Relaxed structures from a DFT study of Gd on Zr's site in ZrO2 (P21/c)

They can include metastable forms and reference structures, such as a clean host or a free molecule. Learned potentials proposed many of the starting structures, and made any amorphous part.

A periodic cell (GdO48Zr23, charge -1), relaxed in r2SCAN:
72
Lattice="6.0144 -5.2253 -5.2696 6.0144 5.2253 -5.2696 3.4302 0 10.5104" pbc="T T T"
O 8.512 0.858 -7.083
Zr 10.269 -0.206 -6.808
Zr 7.357 -2.824 -6.374
Zr 7.337 2.393 -6.377
O 9.094 -1.719 -6.123
O 10.933 1.252 -5.369
O 6.261 -1.262 -5.157
O 11.425 -1.265 -5.158
O 6.186 3.87 -5.245
O 8.126 -3.376 -4.497
O 8.094 1.753 -4.454
Zr 9.832 -2.379 -4.188
Zr 9.86 2.821 -4.164
Zr 6.918 0.219 -3.749
Zr 12.067 0.219 -3.747
O 8.668 -0.84 -3.464
O 5.334 1.315 -2.766
O 5.269 -3.824 -2.689
O 10.492 1.346 -2.749
O 5.848 -1.335 -2.527
O 10.975 -1.334 -2.527
O 5.75 3.806 -2.494
O 2.518 0.865 -1.818
O 7.669 0.877 -1.824
O 12.814 0.863 -1.827
O 7.712 -4.33 -1.717
Zr 14.552 -0.224 -1.56
Zr 4.254 -0.23 -1.538
Zr 9.401 -0.215 -1.538
Zr 6.489 -2.843 -1.106
Zr 6.474 2.381 -1.11
O 3.06 -1.739 -0.817
O 8.22 -1.727 -0.823
O 8.215 3.474 -0.826
O 4.911 1.262 -0.129
O 10.06 1.271 -0.127
O 5.398 -1.268 0.102
O 10.546 -1.264 0.099
O 7.22 -3.452 0.849
O 7.234 1.741 0.817
O 12.385 1.754 0.806
Zr 8.972 -2.39 1.09
Zr 8.969 2.829 1.083
Gd 0.898 0.18 1.511
Zr 6.051 0.214 1.524
Zr 11.209 0.223 1.505
O 7.8 -0.857 1.796
O 12.946 -0.852 1.759
O 7.79 4.358 1.79
O 2.765 -0.908 1.86
O 9.64 -3.886 2.478
O 9.624 1.35 2.497
O 4.49 1.352 2.504
O 10.115 -1.341 2.722
O 10.124 3.879 2.702
O 5.048 -1.351 2.754
O 6.812 0.878 3.438
Zr 3.399 -0.228 3.737
Zr 8.54 -0.222 3.719
Zr 5.612 2.395 4.139
Zr 5.635 -2.833 4.151
O 7.355 -1.73 4.433
O 7.31 3.496 4.416
O 9.151 -3.912 5.056
O 9.195 1.248 5.126
O 4.058 1.274 5.146
O 4.532 -1.27 5.364
O 6.373 1.732 6.062
Zr 8.092 2.818 6.335
Zr 8.125 -2.398 6.352
Zr 5.192 0.213 6.775
O 6.929 -0.88 7.061

A periodic cell (GdO48Zr23, charge +1), relaxed in r2SCAN:
72
Lattice="6.0144 -5.2253 -5.2696 6.0144 5.2253 -5.2696 3.4302 0 10.5104" pbc="T T T"
O 8.464 0.783 -7.051
Zr 10.2 -0.253 -6.764
Zr 7.33 2.382 -6.398
O 9.007 -1.883 -5.944
O 10.921 1.257 -5.405
O 6.16 3.833 -5.274
O 6.309 -1.302 -5.174
O 11.387 -1.273 -5.145
O 8.061 1.802 -4.453
Zr 9.846 2.801 -4.209
Zr 9.904 -2.357 -4.071
Zr 6.915 0.228 -3.77
Zr 12.09 0.239 -3.79
O 8.705 -0.779 -3.516
O 7.953 -3.222 -3.133
O 5.317 1.326 -2.751
O 10.53 1.35 -2.777
O 5.261 -3.874 -2.678
O 5.801 -1.288 -2.561
O 10.985 -1.337 -2.536
O 5.735 3.825 -2.489
O 7.905 -4.144 -1.948
O 7.678 0.92 -1.86
O 12.888 0.915 -1.91
O 2.443 0.852 -1.741
Zr 9.397 -0.178 -1.562
Zr 14.563 -0.245 -1.592
Zr 4.207 -0.201 -1.542
Zr 6.437 -2.756 -1.189
Zr 6.464 2.378 -1.119
O 3.066 -1.782 -0.868
O 8.177 -1.66 -0.852
O 8.182 3.588 -0.865
O 10.084 1.282 -0.157
O 4.872 1.277 -0.1
O 5.402 -1.277 0.055
O 10.527 -1.271 0.069
O 7.275 -3.561 0.643
O 7.258 1.721 0.757
O 12.448 1.684 0.779
Zr 8.942 -2.396 1
Zr 8.971 2.83 1.05
Gd 0.845 0.053 1.498
Zr 6.075 0.205 1.482
Zr 11.207 0.212 1.481
O 7.765 -0.913 1.789
O 2.838 -0.817 1.774
O 7.769 4.308 1.803
O 12.885 -0.941 1.851
O 9.61 -3.88 2.418
O 4.542 1.339 2.507
O 9.629 1.345 2.461
O 5.083 -1.367 2.739
O 10.079 -1.336 2.654
O 10.114 3.876 2.679
O 6.835 0.891 3.409
Zr 3.552 -0.29 3.699
Zr 8.519 -0.212 3.701
Zr 10.682 -2.754 3.975
Zr 5.682 -2.862 4.139
Zr 5.63 2.395 4.147
O 7.39 -1.743 4.45
O 7.276 3.547 4.453
O 9.325 -3.913 5.069
O 4.072 1.235 5.106
O 9.181 1.222 5.125
O 4.566 -1.302 5.345
O 6.36 1.716 6.065
Zr 8.066 2.79 6.337
Zr 8.138 -2.399 6.359
Zr 5.18 0.19 6.764
O 6.911 -0.882 7.054

A periodic cell (GdO96Zr47, charge -1), relaxed in r2SCAN:
144
Lattice="-4.2916 10.4506 -5.2504 -4.2916 -10.4506 -5.2504 -6.8758 0 10.5295" pbc="T T T"
Gd -7.685 0.177 -8.991
O -8.853 -1.423 -7.722
O -6.927 -4.359 -7.058
O -6.89 0.888 -6.943
Zr -10.349 -0.216 -6.762
Zr -8.118 -2.847 -6.345
Zr -8.113 2.379 -6.338
O -6.382 -1.755 -6.063
O -6.379 3.493 -6.058
O -4.584 -9.137 -5.436
O -4.53 -3.953 -5.367
O -4.515 1.272 -5.351
O -4.538 6.464 -5.369
O -9.691 1.256 -5.324
O -9.205 -1.273 -5.114
O -7.363 -3.489 -4.415
O -7.38 1.771 -4.382
O -7.375 6.962 -4.43
Zr -5.629 -2.395 -4.15
Zr -5.646 8.038 -4.157
Zr -5.612 -7.629 -4.144
Zr -10.776 -2.395 -4.134
Zr -5.626 2.829 -4.146
Zr -8.538 -5.016 -3.716
Zr -3.384 -5.006 -3.728
Zr -8.546 0.218 -3.71
Zr -3.39 0.222 -3.728
Zr -8.543 5.435 -3.721
Zr -3.387 5.44 -3.733
O -6.803 -6.101 -3.438
O -11.953 -0.871 -3.424
O -6.81 -0.867 -3.441
O -6.805 4.36 -3.438
O -5.045 -9.054 -2.665
O -10.111 -3.884 -2.729
O -4.969 -3.882 -2.741
O -10.121 1.343 -2.712
O -4.973 1.34 -2.736
O -4.969 6.533 -2.747
O -4.459 -6.558 -2.512
O -9.635 -1.349 -2.491
O -4.489 -1.347 -2.515
O -9.625 3.876 -2.503
O -4.481 3.868 -2.51
O -7.789 -4.369 -1.793
O -2.638 -4.353 -1.805
O -12.945 0.859 -1.78
O -7.798 0.853 -1.78
O -2.647 0.867 -1.812
O -7.791 6.089 -1.794
Zr -6.049 -5.455 -1.521
Zr -11.211 -0.224 -1.497
Zr -6.055 -0.22 -1.519
Zr -6.054 5.002 -1.521
Zr -8.966 -2.839 -1.091
Zr -3.833 -2.836 -1.107
Zr -8.972 2.39 -1.084
Zr -3.817 2.391 -1.097
Zr -8.966 7.62 -1.087
O -7.231 -6.982 -0.814
O -7.233 -1.754 -0.817
O -12.396 -1.743 -0.792
O -2.142 -1.727 -0.825
O -7.233 3.471 -0.815
O -2.1 3.497 -0.817
O -7.242 8.705 -0.801
O -10.53 -3.974 -0.103
O -5.405 -3.966 -0.109
O -10.541 1.263 -0.091
O -5.397 1.265 -0.109
O -10.541 6.498 -0.094
O -5.397 6.487 -0.107
O -10.056 -6.501 0.131
O -4.915 -6.497 0.121
O -10.054 -1.276 0.131
O -4.92 -1.27 0.119
O -10.043 3.964 0.125
O -4.913 3.955 0.12
O -8.219 -8.704 0.84
O -13.375 -3.483 0.843
O -8.22 -3.478 0.836
O -8.22 1.744 0.839
O -3.076 1.752 0.829
O -13.347 1.86 0.804
O -8.217 6.966 0.838
Zr -6.482 -7.625 1.117
Zr -11.614 -2.406 1.133
Zr -6.484 -2.396 1.111
Zr -11.635 2.84 1.109
Zr -6.485 2.827 1.111
Zr -9.393 -5.014 1.541
Zr -4.248 0.216 1.528
Zr -9.398 5.442 1.546
Zr -9.403 0.214 1.55
O -7.652 -6.083 1.803
O -7.652 -0.86 1.812
O -2.519 -0.862 1.8
O -12.797 4.39 1.818
O -7.66 4.355 1.817
O -12.683 -0.902 1.88
O -10.97 -3.889 2.535
O -5.817 -3.88 2.52
O -5.825 1.345 2.519
O -10.963 1.35 2.542
O -10.97 6.575 2.535
O -5.336 -1.35 2.747
O -10.485 9.107 2.739
O -10.489 -6.566 2.758
O -10.408 -1.356 2.782
O -10.485 3.887 2.768
O -5.337 3.875 2.751
O -8.637 -4.352 3.457
O -3.522 0.845 3.467
O -8.636 0.871 3.467
O -8.642 6.086 3.465
Zr -6.9 -5.436 3.737
Zr -6.907 -0.219 3.739
Zr -6.912 5.001 3.741
Zr -12.069 -5.446 3.755
Zr -12.057 -0.227 3.765
Zr -12.072 4.998 3.751
Zr -9.821 -8.049 4.173
Zr -9.819 -2.835 4.174
Zr -9.83 2.392 4.173
Zr -4.676 2.389 4.16
Zr -9.841 7.616 4.17
O -8.069 -6.951 4.411
O -8.09 3.477 4.45
O -8.079 -1.747 4.452
O -6.248 1.267 5.147
O -10.998 9.089 5.303
O -10.927 -6.479 5.384
O -10.925 -1.269 5.395
O -5.76 -1.267 5.376
O -10.915 3.946 5.393
O -9.076 -3.474 6.099
O -9.069 1.739 6.096
Zr -7.338 -2.391 6.371
Zr -7.34 2.829 6.374
Zr -5.108 0.216 6.79
O -8.53 -0.869 7.075
O -8.526 4.35 7.082
O -6.675 1.341 7.763
Zr -7.783 -0.225 8.996

A periodic cell (GdO96Zr47, charge +1), relaxed in r2SCAN:
144
Lattice="-4.2916 10.4506 -5.2504 -4.2916 -10.4506 -5.2504 -6.8758 0 10.5295" pbc="T T T"
Gd -7.726 0.06 -8.999
O -8.846 -1.403 -7.723
O -6.688 1.087 -7.162
O -6.934 -4.335 -7.056
Zr -10.379 -0.211 -6.743
Zr -8.155 2.481 -6.371
Zr -8.137 -2.837 -6.337
O -6.414 -1.634 -6.085
O -6.417 3.557 -6.034
O -4.54 -3.959 -5.365
O -4.505 1.234 -5.356
O -4.548 6.461 -5.355
O -9.696 1.278 -5.327
O -9.215 -1.263 -5.113
O -7.318 1.665 -4.538
O -7.353 -3.48 -4.443
O -7.393 6.934 -4.432
Zr -5.638 2.824 -4.161
Zr -5.687 8.018 -4.154
Zr -5.61 -7.625 -4.127
Zr -10.787 -2.378 -4.122
Zr -5.639 -2.379 -4.148
Zr -8.547 -5.004 -3.725
Zr -3.388 -4.991 -3.724
Zr -8.546 0.226 -3.72
Zr -3.391 0.216 -3.71
Zr -8.567 5.426 -3.693
Zr -3.407 5.437 -3.731
O -6.821 -6.107 -3.441
O -6.829 -0.885 -3.42
O -11.968 -0.847 -3.402
O -6.848 4.302 -3.408
O -10.122 -3.879 -2.732
O -4.985 -3.857 -2.739
O -10.132 1.337 -2.697
O -4.963 1.346 -2.734
O -4.985 6.541 -2.737
O -5.014 -9.072 -2.646
O -4.508 -6.502 -2.51
O -9.645 -1.336 -2.49
O -4.497 -1.331 -2.516
O -9.662 3.865 -2.467
O -4.484 3.877 -2.51
O -7.803 -4.345 -1.809
O -2.649 -4.337 -1.812
O -7.782 0.896 -1.816
O -2.621 0.884 -1.812
O -7.793 6.092 -1.795
O -13.008 0.855 -1.672
Zr -6.089 -5.429 -1.516
Zr -11.229 -0.213 -1.478
Zr -6.062 -0.217 -1.513
Zr -6.062 4.991 -1.514
Zr -8.975 -2.816 -1.095
Zr -3.857 -2.829 -1.106
Zr -8.977 2.381 -1.068
Zr -3.813 2.398 -1.098
Zr -8.983 7.601 -1.083
O -7.257 -6.953 -0.779
O -12.396 -1.763 -0.802
O -7.245 -1.74 -0.797
O -2.166 -1.721 -0.818
O -7.256 3.483 -0.789
O -2.068 3.484 -0.811
O -7.262 8.708 -0.784
O -12.454 3.354 -0.634
O -10.536 -3.959 -0.107
O -5.421 -3.97 -0.095
O -5.383 1.273 -0.108
O -10.552 6.469 -0.085
O -5.404 6.494 -0.102
O -10.584 1.276 -0.047
O -10.062 -6.487 0.123
O -4.917 -6.507 0.128
O -10.054 -1.267 0.129
O -4.924 -1.272 0.125
O -4.91 3.956 0.119
O -10.075 3.945 0.171
O -8.217 -3.495 0.845
O -8.215 1.729 0.835
O -3.036 1.724 0.816
O -8.236 -8.709 0.863
O -13.402 -3.447 0.865
O -8.227 6.979 0.851
Zr -6.498 -7.641 1.128
Zr -11.619 -2.421 1.111
Zr -6.478 -2.409 1.124
Zr -6.479 2.829 1.114
Zr -11.562 2.861 1.246
Zr -9.393 -5.004 1.527
Zr -9.367 0.2 1.543
Zr -4.25 0.216 1.529
Zr -9.385 5.46 1.556
O -7.642 -0.873 1.82
O -2.525 -0.871 1.821
O -12.611 -0.814 1.821
O -12.767 4.437 1.802
O -7.665 4.355 1.82
O -7.714 -6.161 1.9
O -13.511 2.007 2.193
O -10.964 -3.895 2.532
O -5.86 -3.919 2.549
O -5.825 1.34 2.518
O -10.967 6.579 2.545
O -10.906 1.336 2.567
O -10.529 -6.554 2.717
O -5.336 3.879 2.745
O -10.492 9.109 2.743
O -10.386 -1.383 2.786
O -5.33 -1.369 2.753
O -10.485 3.879 2.78
O -8.67 -4.432 3.503
O -8.629 0.848 3.483
O -3.521 0.865 3.466
O -8.651 6.075 3.479
Zr -6.897 -0.227 3.746
Zr -6.904 5.013 3.733
Zr -6.948 -5.5 3.798
Zr -12.104 -5.42 3.754
Zr -11.903 -0.293 3.755
Zr -12.087 5.029 3.764
Zr -9.921 -7.978 4.04
Zr -9.794 -2.869 4.189
Zr -9.81 2.38 4.196
Zr -4.688 2.395 4.163
Zr -9.845 7.613 4.17
O -8.064 -1.778 4.446
O -8.088 3.476 4.438
O -11.287 -9.128 5.126
O -6.25 1.267 5.147
O -11.034 9.065 5.285
O -10.89 -6.503 5.39
O -10.897 -1.302 5.397
O -5.762 -1.269 5.386
O -10.934 3.932 5.393
O -9.082 -3.468 6.107
O -9.079 1.738 6.098
Zr -7.368 2.84 6.339
Zr -7.334 -2.398 6.374
Zr -5.12 0.204 6.798
O -8.529 -0.877 7.087
O -8.543 4.37 7.073
O -6.701 1.353 7.738
Zr -7.79 -0.241 8.988

A periodic cell (GdO48Zr23, charge +1), relaxed in HSE06:
72
Lattice="6.0144 -5.2253 -5.2696 6.0144 5.2253 -5.2696 3.4302 0 10.5104" pbc="T T T"
O 8.477 0.796 -7.065
Zr 10.195 -0.253 -6.768
Zr 7.329 2.382 -6.397
O 8.993 -1.878 -5.921
O 10.929 1.255 -5.404
O 6.141 3.823 -5.28
O 6.295 -1.306 -5.164
O 11.372 -1.269 -5.134
O 8.062 1.794 -4.47
Zr 9.842 2.797 -4.212
Zr 9.903 -2.344 -4.07
Zr 6.923 0.23 -3.77
Zr 12.091 0.245 -3.788
O 8.712 -0.763 -3.503
O 7.961 -3.236 -3.14
O 5.328 1.32 -2.764
O 10.543 1.353 -2.779
O 5.265 -3.87 -2.672
O 5.791 -1.292 -2.557
O 10.967 -1.339 -2.53
O 5.719 3.817 -2.476
O 7.927 -4.108 -1.98
O 7.682 0.935 -1.874
O 12.898 0.93 -1.928
O 2.456 0.868 -1.756
Zr 14.549 -0.252 -1.598
Zr 9.39 -0.176 -1.564
Zr 4.204 -0.204 -1.547
Zr 6.433 -2.754 -1.184
Zr 6.467 2.373 -1.118
O 3.049 -1.757 -0.845
O 8.167 -1.649 -0.841
O 8.173 3.603 -0.849
O 10.098 1.283 -0.164
O 4.889 1.272 -0.11
O 5.393 -1.286 0.06
O 10.512 -1.273 0.078
O 7.282 -3.574 0.628
O 7.269 1.707 0.739
O 12.461 1.663 0.761
Zr 8.935 -2.395 0.995
Zr 8.967 2.831 1.045
Gd 0.852 0.046 1.497
Zr 6.084 0.208 1.486
Zr 11.213 0.212 1.484
O 7.758 -0.927 1.801
O 2.843 -0.844 1.797
O 7.755 4.291 1.824
O 12.873 -0.959 1.869
O 9.626 -3.878 2.407
O 4.562 1.34 2.496
O 9.646 1.348 2.454
O 10.07 -1.335 2.666
O 10.1 3.881 2.679
O 5.081 -1.36 2.757
O 6.853 0.909 3.389
Zr 3.552 -0.296 3.7
Zr 8.514 -0.213 3.7
Zr 10.683 -2.754 3.972
Zr 5.691 -2.863 4.143
Zr 5.631 2.392 4.145
O 7.379 -1.723 4.472
O 7.254 3.563 4.473
O 9.337 -3.914 5.058
O 4.088 1.234 5.095
O 9.193 1.217 5.112
O 4.551 -1.302 5.35
O 6.375 1.694 6.046
Zr 8.054 2.784 6.334
Zr 8.134 -2.396 6.359
Zr 5.181 0.189 6.768
O 6.897 -0.9 7.074

A periodic cell (GdO48Zr23, charge -1), relaxed in HSE06:
72
Lattice="6.0144 -5.2253 -5.2696 6.0144 5.2253 -5.2696 3.4302 0 10.5104" pbc="T T T"
O 8.518 0.865 -7.095
Zr 10.265 -0.206 -6.812
Zr 7.361 -2.821 -6.374
Zr 7.34 2.39 -6.376
O 9.089 -1.706 -6.114
O 10.944 1.252 -5.373
O 6.167 3.854 -5.253
O 6.25 -1.262 -5.15
O 11.416 -1.263 -5.151
O 8.142 -3.366 -4.516
O 8.098 1.745 -4.466
Zr 9.832 -2.372 -4.193
Zr 9.857 2.819 -4.167
Zr 6.921 0.22 -3.746
Zr 12.071 0.22 -3.745
O 8.662 -0.845 -3.453
O 5.344 1.31 -2.772
O 10.502 1.345 -2.754
O 5.267 -3.815 -2.684
O 5.838 -1.332 -2.518
O 10.965 -1.333 -2.518
O 5.732 3.797 -2.483
O 2.525 0.874 -1.829
O 7.675 0.886 -1.834
O 12.819 0.871 -1.841
O 7.724 -4.321 -1.713
Zr 14.547 -0.225 -1.563
Zr 4.25 -0.231 -1.54
Zr 9.396 -0.216 -1.542
Zr 6.494 -2.844 -1.102
Zr 6.476 2.38 -1.107
O 3.052 -1.73 -0.804
O 8.214 -1.717 -0.81
O 8.209 3.479 -0.814
O 4.922 1.262 -0.134
O 10.072 1.271 -0.135
O 5.387 -1.269 0.11
O 10.536 -1.264 0.105
O 7.226 -3.458 0.841
O 7.241 1.731 0.804
O 12.39 1.746 0.793
Zr 8.969 -2.39 1.086
Zr 8.964 2.83 1.079
Gd 0.899 0.178 1.504
Zr 6.056 0.214 1.529
Zr 11.214 0.224 1.509
O 7.794 -0.865 1.807
O 12.937 -0.86 1.769
O 7.782 4.349 1.802
O 2.777 -0.925 1.879
O 9.651 -3.886 2.468
O 9.634 1.349 2.488
O 4.499 1.352 2.497
O 10.104 -1.34 2.727
O 10.113 3.88 2.706
O 5.045 -1.351 2.763
O 6.819 0.886 3.426
Zr 3.399 -0.23 3.739
Zr 8.536 -0.223 3.715
Zr 5.614 2.392 4.142
Zr 5.643 -2.832 4.153
O 7.35 -1.72 4.447
O 7.298 3.502 4.427
O 9.155 -3.905 5.039
O 9.205 1.244 5.118
O 4.069 1.274 5.141
O 4.522 -1.271 5.371
O 6.38 1.723 6.05
Zr 8.086 2.815 6.333
Zr 8.121 -2.398 6.351
Zr 5.195 0.214 6.778
O 6.922 -0.888 7.074

A periodic cell (GdO48Zr23, net moment 1 μB), relaxed in HSE06:
72
Lattice="6.0144 -5.2253 -5.2696 6.0144 5.2253 -5.2696 3.4302 0 10.5104" pbc="T T T"
O 8.5 0.849 -7.092
Zr 10.241 -0.203 -6.809
Zr 7.336 2.385 -6.375
O 9.097 -1.722 -6.089
O 10.944 1.259 -5.373
O 6.277 -1.298 -5.156
O 11.457 -1.242 -5.159
O 6.157 3.831 -5.247
O 8.17 -3.364 -4.458
O 8.097 1.73 -4.453
Zr 9.986 -2.321 -4.178
Zr 9.848 2.818 -4.173
Zr 6.911 0.202 -3.751
Zr 12.102 0.258 -3.743
O 8.635 -0.959 -3.463
O 5.348 1.294 -2.766
O 10.501 1.341 -2.76
O 5.255 -3.823 -2.69
O 5.828 -1.337 -2.527
O 10.992 -1.314 -2.532
O 5.718 3.78 -2.482
O 7.688 0.865 -1.857
O 12.835 0.89 -1.84
O 7.713 -4.316 -1.731
O 2.496 0.871 -1.732
Zr 14.547 -0.23 -1.56
Zr 4.244 -0.235 -1.527
Zr 9.407 -0.22 -1.542
Zr 6.485 -2.837 -1.111
Zr 6.501 2.36 -1.123
O 3.056 -1.757 -0.816
O 8.213 -1.71 -0.816
O 8.221 3.471 -0.85
O 4.909 1.279 -0.123
O 10.071 1.27 -0.14
O 5.384 -1.26 0.101
O 10.537 -1.259 0.09
O 7.229 -3.439 0.829
O 7.233 1.737 0.795
O 12.388 1.755 0.794
Zr 8.967 -2.382 1.064
Zr 8.961 2.829 1.075
Gd 0.845 0.111 1.535
Zr 6.058 0.204 1.531
Zr 11.214 0.233 1.498
O 2.796 -0.858 1.82
O 7.794 -0.859 1.804
O 12.939 -0.857 1.768
O 7.797 4.361 1.797
O 9.657 -3.869 2.464
O 4.517 1.377 2.501
O 9.631 1.356 2.487
O 10.104 -1.331 2.707
O 10.113 3.885 2.713
O 5.035 -1.348 2.762
O 6.817 0.883 3.434
Zr 3.394 -0.212 3.727
Zr 8.522 -0.215 3.711
Zr 10.754 -2.778 4.072
Zr 5.638 -2.824 4.151
Zr 5.62 2.393 4.153
O 7.296 3.501 4.433
O 7.355 -1.717 4.453
O 9.2 -3.912 5.051
O 9.2 1.219 5.13
O 4.064 1.272 5.135
O 4.517 -1.263 5.373
O 6.356 1.724 6.078
Zr 8.066 2.792 6.339
Zr 8.107 -2.396 6.353
Zr 5.178 0.195 6.786
O 6.916 -0.871 7.087

A periodic cell (GdO48Zr23, charge +1), relaxed in DD-RSH-CAM:
72
Lattice="6.0144 -5.2253 -5.2696 6.0144 5.2253 -5.2696 3.4302 0 10.5104" pbc="T T T"
O 8.497 0.821 -7.092
Zr 10.191 -0.254 -6.764
Zr 7.332 2.38 -6.397
O 8.982 -1.864 -5.903
O 10.941 1.26 -5.412
O 6.123 3.812 -5.273
O 6.278 -1.31 -5.156
O 11.359 -1.265 -5.123
O 8.081 1.765 -4.499
Zr 9.838 2.796 -4.21
Zr 9.902 -2.338 -4.062
Zr 6.926 0.231 -3.771
Zr 12.096 0.248 -3.79
O 8.702 -0.773 -3.48
O 7.984 -3.256 -3.17
O 5.342 1.318 -2.776
O 10.558 1.351 -2.789
O 5.279 -3.866 -2.677
O 5.781 -1.292 -2.547
O 10.953 -1.339 -2.518
O 5.702 3.817 -2.463
O 7.939 -4.087 -1.994
O 12.912 0.949 -1.951
O 7.694 0.954 -1.894
O 2.474 0.893 -1.787
Zr 14.541 -0.256 -1.596
Zr 9.384 -0.176 -1.562
Zr 4.202 -0.205 -1.548
Zr 6.433 -2.755 -1.18
Zr 6.473 2.371 -1.117
O 3.028 -1.726 -0.815
O 8.154 -1.635 -0.826
O 8.164 3.611 -0.823
O 10.115 1.284 -0.175
O 4.904 1.272 -0.12
O 5.378 -1.29 0.07
O 10.496 -1.275 0.089
O 7.293 -3.588 0.607
O 12.476 1.646 0.737
O 7.281 1.689 0.72
Zr 8.931 -2.392 0.996
Zr 8.962 2.832 1.049
Gd 0.849 0.041 1.498
Zr 6.088 0.209 1.486
Zr 11.219 0.215 1.481
O 2.82 -0.885 1.839
O 7.746 -0.944 1.82
O 7.742 4.275 1.843
O 12.857 -0.979 1.891
O 9.643 -3.875 2.394
O 9.662 1.348 2.442
O 4.573 1.337 2.486
O 10.057 -1.329 2.677
O 10.086 3.888 2.691
O 5.07 -1.354 2.769
O 6.868 0.929 3.365
Zr 3.545 -0.299 3.707
Zr 8.508 -0.215 3.701
Zr 10.685 -2.751 3.964
Zr 5.696 -2.862 4.139
Zr 5.635 2.389 4.141
O 7.364 -1.703 4.492
O 7.237 3.579 4.494
O 9.353 -3.916 5.041
O 4.102 1.237 5.084
O 9.209 1.215 5.1
O 4.535 -1.302 5.362
O 6.392 1.669 6.018
Zr 8.046 2.783 6.336
Zr 8.128 -2.392 6.36
Zr 5.184 0.192 6.765
O 6.886 -0.918 7.096

A periodic cell (GdO48Zr23, charge -1), relaxed in DD-RSH-CAM:
72
Lattice="6.0144 -5.2253 -5.2696 6.0144 5.2253 -5.2696 3.4302 0 10.5104" pbc="T T T"
O 8.535 0.898 -7.128
Zr 10.257 -0.204 -6.81
Zr 7.37 -2.82 -6.378
Zr 7.341 2.389 -6.378
O 9.069 -1.665 -6.083
O 10.963 1.254 -5.385
O 6.147 3.847 -5.243
O 6.234 -1.27 -5.133
O 11.399 -1.266 -5.137
O 8.168 -3.398 -4.553
O 8.115 1.715 -4.498
Zr 9.827 -2.369 -4.191
Zr 9.853 2.817 -4.166
Zr 6.925 0.221 -3.748
Zr 12.075 0.224 -3.747
O 8.641 -0.876 -3.422
O 5.36 1.308 -2.788
O 10.519 1.342 -2.769
O 5.283 -3.817 -2.696
O 5.822 -1.328 -2.504
O 10.947 -1.33 -2.506
O 5.714 3.799 -2.473
O 2.545 0.905 -1.86
O 7.694 0.915 -1.866
O 12.839 0.899 -1.87
O 7.748 -4.288 -1.739
Zr 14.538 -0.231 -1.566
Zr 4.247 -0.234 -1.539
Zr 9.391 -0.216 -1.539
Zr 6.5 -2.843 -1.102
Zr 6.483 2.376 -1.109
O 3.027 -1.696 -0.772
O 8.194 -1.686 -0.78
O 8.188 3.51 -0.782
O 4.94 1.265 -0.15
O 10.089 1.276 -0.15
O 5.368 -1.272 0.124
O 10.517 -1.266 0.12
O 7.245 -3.484 0.813
O 7.26 1.701 0.775
O 12.412 1.717 0.763
Zr 8.964 -2.385 1.089
Zr 8.959 2.831 1.081
Gd 0.914 0.172 1.504
Zr 6.061 0.215 1.527
Zr 11.217 0.229 1.503
O 7.776 -0.894 1.839
O 12.919 -0.886 1.795
O 7.761 4.32 1.831
O 2.758 -0.969 1.917
O 9.669 -3.888 2.454
O 4.516 1.348 2.483
O 9.65 1.347 2.475
O 10.089 -1.336 2.742
O 10.095 3.886 2.719
O 5.035 -1.345 2.78
O 6.838 0.914 3.397
Zr 3.396 -0.234 3.745
Zr 8.53 -0.227 3.72
Zr 5.648 -2.834 4.149
Zr 5.62 2.392 4.136
O 7.332 -1.693 4.478
O 7.274 3.533 4.458
O 9.176 -3.908 5.026
O 9.223 1.242 5.104
O 4.089 1.277 5.126
O 4.504 -1.272 5.385
O 6.399 1.691 6.018
Zr 8.074 2.813 6.333
Zr 8.114 -2.393 6.355
Zr 5.199 0.216 6.777
O 6.903 -0.916 7.105

A periodic cell (GdO48Zr23, net moment 1 μB), relaxed in DD-RSH-CAM:
72
Lattice="6.0144 -5.2253 -5.2696 6.0144 5.2253 -5.2696 3.4302 0 10.5104" pbc="T T T"
O 8.515 0.878 -7.124
Zr 10.228 -0.203 -6.805
Zr 7.338 2.382 -6.376
O 9.076 -1.692 -6.055
O 10.961 1.263 -5.385
O 6.133 3.812 -5.24
O 6.268 -1.309 -5.144
O 11.442 -1.238 -5.141
O 8.201 -3.416 -4.496
O 8.116 1.703 -4.486
Zr 9.987 -2.303 -4.166
Zr 9.846 2.82 -4.174
Zr 6.926 0.198 -3.754
Zr 12.111 0.268 -3.745
O 8.631 -0.975 -3.429
O 5.368 1.288 -2.781
O 10.523 1.343 -2.772
O 5.262 -3.824 -2.696
O 5.813 -1.333 -2.514
O 10.982 -1.307 -2.52
O 5.693 3.776 -2.466
O 7.707 0.894 -1.883
O 12.856 0.919 -1.868
O 7.735 -4.282 -1.76
O 2.514 0.903 -1.765
Zr 14.54 -0.237 -1.559
Zr 4.238 -0.234 -1.528
Zr 9.402 -0.219 -1.541
Zr 6.49 -2.838 -1.115
Zr 6.503 2.355 -1.122
O 3.034 -1.726 -0.788
O 8.193 -1.677 -0.788
O 8.198 3.499 -0.817
O 10.089 1.277 -0.155
O 4.918 1.288 -0.133
O 5.367 -1.259 0.113
O 10.521 -1.26 0.101
O 7.25 -3.463 0.799
O 7.25 1.709 0.768
O 12.411 1.727 0.764
Zr 8.961 -2.374 1.061
Zr 8.955 2.832 1.077
Gd 0.839 0.091 1.54
Zr 6.06 0.207 1.531
Zr 11.218 0.238 1.492
O 7.774 -0.885 1.834
O 12.915 -0.889 1.797
O 7.778 4.335 1.826
O 2.776 -0.907 1.864
O 9.672 -3.865 2.447
O 4.533 1.38 2.488
O 9.647 1.354 2.472
O 10.088 -1.327 2.718
O 10.096 3.891 2.726
O 5.024 -1.34 2.779
O 6.835 0.911 3.406
Zr 3.389 -0.216 3.731
Zr 8.516 -0.216 3.715
Zr 5.646 -2.823 4.149
Zr 10.754 -2.778 4.059
Zr 5.623 2.39 4.15
O 7.341 -1.69 4.482
O 7.274 3.527 4.462
O 9.222 -3.914 5.034
O 9.22 1.214 5.115
O 4.08 1.275 5.122
O 4.5 -1.266 5.388
O 6.374 1.69 6.045
Zr 8.055 2.784 6.341
Zr 8.106 -2.393 6.357
Zr 5.181 0.196 6.786
O 6.899 -0.898 7.113
